Relaxed structures: YTaO4

In YTaO4 at 10 GPa, every Y atom was replaced by Al or V. Each began in the structure of YTaO4, and the atoms and the lattice relaxed at 10 GPa within its symmetry.

VTaO4 (Cmc21), at 10 GPa, spin-polarized, relaxed in r2SCAN (VASP):
{"group": "Cmc2_1", "cell": {"a": 3.604, "b": 15.113, "c": 4.979}, "sites": [["O", "4a", 0, 0.113, 0.8169], ["O", "4a", 0, 0.2876, 0.4376], ["O", "4a", 0, 0.3305, 0.9117], ["O", "4a", 0, 0.4781, 0.5612], ["Ta", "4a", 0, 0.4117, 0.2129], ["V", "4a", 0, 0.2091, 0.1263]]}

VTaO4 (Cmc21), at 10 GPa, spin-polarized, relaxed in PBEsol (VASP):
{"group": "Cmc2_1", "cell": {"a": 3.591, "b": 15.006, "c": 4.965}, "sites": [["O", "4a", 0, 0.1152, 0.8183], ["O", "4a", 0, 0.2869, 0.4406], ["O", "4a", 0, 0.3293, 0.9086], ["O", "4a", 0, 0.4783, 0.5591], ["Ta", "4a", 0, 0.4108, 0.2141], ["V", "4a", 0, 0.2108, 0.126]]}
